Orthorhombic Li5Mg3 from first principles

This crystal was derived from Mg (P63/mmc) by replacing 62.5% of the Mg by Li in an ordered pattern.

Structure relaxed by PBEsol in the program VASP. Relaxed separately: the machine-learned potential PET-OMAD-S.

Computing times, on virtual CPUs of a shared server
Method | k-points | One run
PBEsol (VASP) | 8×7×7 | 2.8 min on 1 CPU
LAK (VASP) | 8×7×7 | 2.3 min on 1 CPU
PET-OMAD-S | n/a | under 1 s on 1 CPU
One run is the wall time to compute the 8-atom cell from scratch, at fixed geometry with those k-points, plus any analysis of its bands, orbitals and charges, which differs between methods.

The thermal expansion is from quasi-harmonic theory to first order, for the perfect crystal. Against 85 measured crystals, PBEsol's mean coefficient was typically 8% off in insulators and 12% in metals, mostly too low, and one time in ten a quarter off or more. The phonons were computed in supercells, with k-meshes of their own and a smearing of 0.3 eV. The learned potential's expansion is only a rough guide: typically 10% off PBEsol's, and at times a third or more. A metal's electrons add a small part, which the learned potential leaves out. The heat capacity is that of harmonic phonons and any free electrons at the static lattice, with the work of expansion. Against 97 measured crystals, PBEsol's heat capacity was typically 1.5% off, and one time in ten 5% or more.

The crystal is orthorhombic (Cmmm). Its primitive cell in JSON:
{"lattice_angstrom": [[0.0, 0.0, 4.8206], [5.9028, -0.5311, 0.0], [-3.4113, 5.9085, 0.0]], "species": ["Li", "Li", "Li", "Li", "Li", "Mg", "Mg", "Mg"], "fractional": [[0.25, 0.25, 0.3865], [0.25, 0.25, 0.8635], [0.75, 0.25, 0.625], [0.75, 0.75, 0.125], [0.75, 0.75, 0.625], [0.25, 0.7328, 0.3664], [0.25, 0.7672, 0.8836], [0.75, 0.25, 0.125]]}

Property | PBEsol | PET-OMAD-S
Formation energy (eV/atom) | −0.047 | −0.044
Volume per atom (Å³) | 19.92 | 19.89
Mean linear thermal expansion coefficient at 300 K (10⁻⁶/K) | 31.7 | 33.6
Heat capacity at constant pressure at 300 K (J/(K·mol of atoms)) | 23.6 | 23.4

It has no band gap in PBEsol, and the states at the Fermi level are mainly Mg p and Li p.

At 0 K, PBEsol finds no imaginary vibration at the zone centre.